Orthorhombic Tl2Al2P2SbAs from first principles

Tl2Al2P2SbAs was modelled from InAlPAs (Pmm2; itself made from InAs by substitution) by replacing In by Tl, then making a 1 + 1 superlattice of As and Sb (010) planes ({100} on the underlying tetragonal axes).

How was it computed?
We optimised the atoms and lattice with plane-wave r2SCAN in VASP, keeping the symmetry. We then ran the hybrid HSE06 (VASP) on the result. For comparison we relaxed it with PBEsol (VASP).

Computing times, on virtual CPUs of a shared Intel Xeon server
Method | k-points | One run
r2SCAN (VASP) | 6×6×2 | not given
r2SCAN (GPAW) | 6×6×2 | 5.5 min on 4 CPUs
PBEsol (VASP) | 6×6×2 | not given
MS2 (GPAW) | 6×6×2 | 7.2 min on 2 CPUs
MS1 (VASP) | 6×6×2 | not given
HSEsol (VASP) | 3×3×1 | not given
HSE06 (VASP) | 3×3×1 | not given
One run is the wall time to compute the 8-atom cell from scratch, at fixed geometry with those k-points, plus any analysis of its bands, orbitals and charges, which differs between methods.

Spin-orbit coupling is left out of the properties listed below, though the crystal holds Sb and Tl. The formation energy's elemental references include orthorhombic P.

Where are the atoms?
data_Tl2Al2P2SbAs
_symmetry_space_group_name_H-M 'Pmm2'
_symmetry_Int_Tables_number 25
_cell_length_a 4.212
_cell_length_b 4.231
_cell_length_c 11.993
_cell_angle_alpha 90
_cell_angle_beta 90
_cell_angle_gamma 90
loop_
_atom_site_label
_atom_site_fract_x
_atom_site_fract_y
_atom_site_fract_z
Al1 0 0.5 0.8633
Al2 0.5 0 0.1283
P1 0.5 0.5 0.7618
P2 0 0 0.5041
Sb1 0 0 0.9955
As1 0.5 0.5 0.238
Tl1 0.5 0 0.6319
Tl2 0 0.5 0.3771

What does the calculation predict?
Property | r2SCAN | HSE06 | PBEsol
Band gap (eV) | 0.31 | 0.65 | 0.00
Formation energy (eV/atom) | −0.137 | n/a | −0.022
Volume per atom (Å³) | 26.72 | n/a | 26.52
Harmonic-mean electron mass (m_e) | 0.038 | n/a | n/a
Harmonic-mean hole mass (m_e) | 0.08 | n/a | n/a

In r2SCAN the gap is direct; the valence edge is mainly As p, Sb p and P p.

What is known of its stability?
At 0 K, the machine-learned potential PET-OMat-S+D3(BJ) finds no imaginary vibration in a supercell of 32 atoms.